Relaxed structures: BiFeO3

In BiFeO3 at 2.5 GPa, every Fe atom was replaced by Al, Sc or La. Each began in the structure of BiFeO3, and the atoms and the lattice relaxed at 2.5 GPa within its symmetry.

BiAlO3 (R3c), at 2.5 GPa, relaxed in PBE (VASP):
{"group": "R3c", "cell": {"a": 5.394, "c": 13.34}, "sites": [["Al", "6a", 0, 0, 0.2174], ["Bi", "6a", 0, 0, 0.4894], ["O", "18b", 0.1257, 0.3433, 0.2901]]}

BiScO3 (R3c), at 2.5 GPa, relaxed in PBE (VASP):
{"group": "R3c", "cell": {"a": 5.749, "c": 14.419}, "sites": [["Bi", "6a", 0, 0, 0.4979], ["O", "18b", 0.0234, 0.4239, 0.0486], ["Sc", "6a", 0, 0, 0.2794]]}

BiLaO3 (R3c), at 2.5 GPa, relaxed in PBE (VASP):
{"group": "R3c", "cell": {"a": 6.259, "c": 14.929}, "sites": [["Bi", "6a", 0, 0, 0.491], ["La", "6a", 0, 0, 0.2659], ["O", "18b", 0.0038, 0.2743, 0.3887]]}
